Tetragonal RbCsMgBr2Cl2 from first principles

This crystal was built from RbKMgCl4 (I4mm) by replacing K by Cs, then replacing 50% of the Cl by Br in an ordered pattern.

The geometry is from r2SCAN (our DFT code, 500 eV cutoff) under symmetry constraints. Single-point runs followed with the hybrid HSE06 (our DFT code). Values from PBEsol (our DFT code) follow a separate relaxation.

Computing times, on virtual CPUs of a shared AMD EPYC server
Method | k-points | One run
r2SCAN (our DFT code) | 5×5×5 | 34 s on 1 CPU
PBEsol (our DFT code) | 5×5×5 | 20 s on 1 CPU
TASK (VASP) | 5×5×5 | not given
r2SCAN+D3(BJ) (GPAW) | 5×5×5 | not given
DD-r2SCANH (VASP) | 3×3×3 | not given
HSE06 (our DFT code) | 3×3×3 | 35 s on 1 CPU
One run is the wall time to compute the 7-atom cell from scratch, at fixed geometry with those k-points, plus any analysis of its bands, orbitals and charges, which differs between methods. One run of DD-r2SCANH (VASP) leaves out the run for its permittivity.

The formation energy's elemental references include the Br2 molecule.

Property | Method and value
Band gap (eV) | r2SCAN gives 5.01, HSE06 gives 5.50, PBEsol gives 4.25
Formation energy (eV/atom) | r2SCAN gives −2.156, PBEsol gives −1.932
Volume per atom (Å³) | r2SCAN gives 32.37, PBEsol gives 31.38
Mean static permittivity | r2SCAN gives 6.6, PBEsol gives 7.1
Bulk modulus (GPa) | PBEsol gives 19

In r2SCAN the gap is indirect; the valence edge is mainly Br p. The hybrid DD-r2SCANH in the program VASP disagrees on the band gap, giving 7.47 eV. TASK in the program VASP disagrees on the band gap, giving 7.15 eV.

At 0 K, r2SCAN finds no imaginary vibration at the zone centre. Its r2SCAN energy of mixing from RbCsMgCl4 and RbCsMgBr4 in the I4mm structure is −20 meV/atom.

{"space_group": "I4mm (No. 107)", "abc_angstrom": [5.105, 5.105, 17.387], "angles": [90, 90, 90], "sites": [["Mg", "2a", 0, 0, 0.3569], ["Br", "2a", 0, 0, 0.5102], ["Br", "2a", 0, 0, 0.202], ["Cl", "4b", 0, 0.5, 0.3589], ["Cs", "2a", 0, 0, 0.7162], ["Rb", "2a", 0, 0, 0.993]]}